Relaxed structures: La2Sc2Bi2P

Films of La2Sc2Bi2P with (100) faces were cut to different thicknesses. Each has the bulk's composition, and bare surfaces. Indices refer to the conventional cell of the ordered crystal (I4/mmm). The in-plane lattice was held at the bulk's, and all atoms relaxed.

The (100) surface of La2Sc2Bi2P (I4/mmm), 4.8 Å film, relaxed in r2SCAN:
14
Lattice="4.894 0 0 0 16.8617 0 0 0 15.4185" pbc="T T F"
P 2.447 8.431 6.012
Bi 2.447 2.152 6.643
Bi 2.447 14.71 6.643
Sc 0 0 6.7
La 2.447 5.618 6.696
Sc 0 8.431 6.664
La 2.447 11.244 6.696
La 0 2.813 8.722
Sc 2.447 8.431 8.718
La 0 14.049 8.722
Sc 2.447 0 8.754
Bi 0 6.279 8.776
Bi 0 10.582 8.776
P 0 0 9.406

The (100) surface of La2Sc2Bi2P (I4/mmm), 4.8 Å film, relaxed in PBEsol:
14
Lattice="4.8365 0 0 0 16.6329 0 0 0 15.4185" pbc="T T F"
P 2.418 8.316 6.033
Bi 2.418 2.117 6.646
Bi 2.418 14.516 6.646
Sc 0 0 6.704
La 2.418 5.533 6.714
Sc 0 8.316 6.674
La 2.418 11.1 6.714
Sc 2.418 0 8.745
La 0 2.784 8.704
Sc 2.418 8.316 8.714
La 0 13.849 8.704
Bi 0 6.199 8.772
Bi 0 10.434 8.772
P 0 0 9.385

The (100) surface of La2Sc2Bi2P (I4/mmm), 7.3 Å film, relaxed in r2SCAN:
21
Lattice="4.894 0 0 0 16.8617 0 0 0 17.8369" pbc="T T F"
P 2.447 8.431 6.165
Sc 0 0 6.467
Bi 2.447 2.128 6.559
Bi 2.447 14.733 6.559
La 2.447 5.576 6.729
Sc 0 8.431 6.689
La 2.447 11.285 6.729
P 0 0 8.918
Sc 2.447 0 8.918
La 0 2.866 8.918
Bi 0 6.292 8.918
Sc 2.447 8.431 8.918
Bi 0 10.57 8.918
La 0 13.996 8.918
La 2.447 5.576 11.108
Sc 0 8.431 11.148
La 2.447 11.285 11.108
Bi 2.447 2.128 11.278
Bi 2.447 14.733 11.278
Sc 0 0 11.37
P 2.447 8.431 11.672

The (100) surface of La2Sc2Bi2P (I4/mmm), 7.3 Å film, relaxed in PBEsol:
21
Lattice="4.8365 0 0 0 16.6329 0 0 0 17.8369" pbc="T T F"
P 2.418 8.316 6.188
Sc 0 0 6.482
Bi 2.418 2.097 6.595
Bi 2.418 14.535 6.595
Sc 0 8.316 6.709
La 2.418 5.493 6.782
La 2.418 11.14 6.782
P 0 0 8.918
Sc 2.418 0 8.918
La 0 2.835 8.918
Bi 0 6.216 8.918
Sc 2.418 8.316 8.918
Bi 0 10.417 8.918
La 0 13.797 8.918
La 2.418 5.493 11.055
Sc 0 8.316 11.127
La 2.418 11.14 11.055
Bi 2.418 2.097 11.242
Bi 2.418 14.535 11.242
Sc 0 0 11.355
P 2.418 8.316 11.648

The (100) surface of La2Sc2Bi2P (I4/mmm), 9.7 Å film, relaxed in r2SCAN:
28
Lattice="4.894 0 0 0 16.8617 0 0 0 20.2554" pbc="T T F"
P 2.447 8.431 6.165
Sc 0 0 6.439
Bi 2.447 2.159 6.544
Bi 2.447 14.703 6.544
Sc 0 8.431 6.744
La 2.447 5.565 6.771
La 2.447 11.297 6.771
Sc 2.447 0 8.786
P 0 0 8.885
La 0 2.853 8.877
Bi 0 6.275 8.935
Sc 2.447 8.431 8.883
Bi 0 10.587 8.935
La 0 14.009 8.877
Bi 2.447 2.156 11.321
Bi 2.447 14.706 11.321
Sc 0 0 11.372
La 2.447 5.578 11.379
P 2.447 8.431 11.371
La 2.447 11.284 11.379
Sc 0 8.431 11.469
Sc 2.447 0 13.511
La 0 2.866 13.484
La 0 13.996 13.484
Bi 0 6.272 13.712
Bi 0 10.59 13.712
Sc 2.447 8.431 13.816
P 0 0 14.09

The (100) surface of La2Sc2Bi2P (I4/mmm), 9.7 Å film, relaxed in PBEsol:
28
Lattice="4.8365 0 0 0 16.6329 0 0 0 20.2554" pbc="T T F"
P 2.418 8.316 6.221
Sc 0 0 6.445
Bi 2.418 2.129 6.585
Bi 2.418 14.504 6.585
Sc 0 8.316 6.804
La 2.418 5.486 6.854
La 2.418 11.147 6.854
Sc 2.418 0 8.806
P 0 0 8.875
La 0 2.82 8.892
Sc 2.418 8.316 8.913
La 0 13.813 8.892
Bi 0 6.198 8.987
Bi 0 10.435 8.987
Sc 0 0 11.342
Bi 2.418 2.118 11.268
Bi 2.418 14.514 11.268
La 2.418 5.497 11.364
Sc 0 8.316 11.449
P 2.418 8.316 11.381
La 2.418 11.136 11.364
La 0 2.83 13.402
La 0 13.803 13.402
Sc 2.418 0 13.451
Bi 0 6.188 13.67
Bi 0 10.445 13.67
Sc 2.418 8.316 13.811
P 0 0 14.035

The (100) surface of La2Sc2Bi2P (I4/mmm), 12.1 Å film, relaxed in r2SCAN:
35
Lattice="4.894 0 0 0 16.8617 0 0 0 22.6738" pbc="T T F"
P 2.447 8.431 6.154
Sc 0 0 6.425
Bi 2.447 2.138 6.568
Bi 2.447 14.723 6.568
Sc 0 8.431 6.729
La 2.447 5.561 6.777
La 2.447 11.301 6.777
P 0 0 8.86
Sc 2.447 0 8.886
La 0 2.866 8.908
Bi 0 6.27 8.926
Sc 2.447 8.431 8.858
Bi 0 10.592 8.926
La 0 13.996 8.908
Sc 0 0 11.337
Bi 2.447 2.175 11.337
La 2.447 5.596 11.337
Sc 0 8.431 11.337
P 2.447 8.431 11.337
La 2.447 11.266 11.337
Bi 2.447 14.686 11.337
Bi 0 6.27 13.748
Bi 0 10.592 13.748
P 0 0 13.814
Sc 2.447 0 13.788
La 0 2.866 13.766
Sc 2.447 8.431 13.816
La 0 13.996 13.766
La 2.447 5.561 15.897
Sc 0 8.431 15.945
La 2.447 11.301 15.897
Bi 2.447 2.138 16.106
Bi 2.447 14.723 16.106
Sc 0 0 16.249
P 2.447 8.431 16.52

The (100) surface of La2Sc2Bi2P (I4/mmm), 12.1 Å film, relaxed in PBEsol:
35
Lattice="4.8365 0 0 0 16.6329 0 0 0 22.6738" pbc="T T F"
P 2.418 8.316 6.2
Sc 0 0 6.463
Bi 2.418 2.106 6.644
Bi 2.418 14.527 6.644
Sc 0 8.316 6.792
La 2.418 5.48 6.859
La 2.418 11.153 6.859
P 0 0 8.879
Sc 2.418 0 8.948
La 0 2.828 8.948
Sc 2.418 8.316 8.877
La 0 13.805 8.948
Bi 0 6.192 8.979
Bi 0 10.441 8.979
Sc 0 0 11.337
Bi 2.418 2.141 11.337
La 2.418 5.516 11.337
Sc 0 8.316 11.337
P 2.418 8.316 11.337
La 2.418 11.117 11.337
Bi 2.418 14.492 11.337
Sc 2.418 0 13.725
La 0 2.828 13.726
Bi 0 6.192 13.695
Bi 0 10.441 13.695
La 0 13.805 13.726
P 0 0 13.794
Sc 2.418 8.316 13.797
La 2.418 5.48 15.814
La 2.418 11.153 15.814
Sc 0 8.316 15.882
Bi 2.418 2.106 16.03
Bi 2.418 14.527 16.03
Sc 0 0 16.211
P 2.418 8.316 16.474
